Relaxed structures: Li8ZrO6

The amount of N in Li8ZrO6 was varied, by putting it in place of one O atom in cells of 30 and 15 atoms. In each cell the atoms and the lattice relaxed.

Li8ZrO6 (R-3), relaxed in PBEsol (VASP):
{"group": "R-3", "cell": {"a": 5.458, "c": 15.421}, "sites": [["Li", "6c", 0, 0, 0.344], ["Li", "18f", 0.0179, 0.3733, 0.8784], ["O", "18f", 0.0108, 0.317, 0.0813], ["Zr", "3a", 0, 0, 0]]}

N substituting for O in Li8ZrO6 (R-3), 8.33% N, spin-polarized, relaxed in PBEsol (VASP):
30
Lattice="-5.4684 0.0041 -0.0275 2.7378 -4.7594 0.0457 0.0493 3.1022 10.3192" pbc="T T T"
Zr 0.001 -0.01 0.006
Li -2.739 -1.579 0.156
O -1.923 -3.252 1.265
O 0.886 -1.462 1.268
O -1.705 -0.052 1.256
Li 1.665 -3.062 1.899
Li -0.939 -1.773 1.881
Li -3.483 0.091 1.868
Li -2.002 -3.233 3.291
Li 0.901 -1.391 3.266
Li -1.653 -0.092 3.268
O 1.688 -3.092 3.891
O -0.913 -1.698 3.916
O -3.582 0.095 3.861
Li -2.758 -1.483 4.971
Zr 0.019 -3.178 5.164
Li 0.154 -0.041 5.336
N -1.806 0.05 6.357
O 0.83 -1.719 6.453
O -4.339 1.428 6.453
Li -0.667 1.625 7.015
Li -1.024 -1.594 7.126
Li -3.632 -0.292 7.062
Li 0.802 -1.762 8.487
Li -1.717 0.095 8.479
Li -4.348 1.378 8.452
O -0.963 -1.632 9.117
O -3.565 -0.219 9.075
O -0.753 1.591 9.072
Li 0.054 -0.087 10.204

N substituting for O in Li8ZrO6 (R-3), 16.7% N, spin-polarized, relaxed in PBEsol (VASP):
15
Lattice="-5.4811 0.0149 -0.0566 -2.7274 -4.7884 0.0324 2.7899 1.5249 5.2012" pbc="T T T"
Li -2.606 -1.605 0.153
N -4.583 -1.503 1.166
O -1.923 -3.29 1.282
O -1.636 -0.125 1.308
Li -3.441 0.089 1.831
Li -3.787 -3.153 1.935
Li -0.943 -1.849 1.922
Li -1.967 -3.311 3.333
Li -4.503 -1.449 3.271
Li -1.627 -0.157 3.307
O -3.741 -3.167 3.912
O -3.56 0.066 3.868
O -0.867 -1.765 3.951
Li -2.738 -1.534 5.018
Zr 0.054 -3.246 5.216
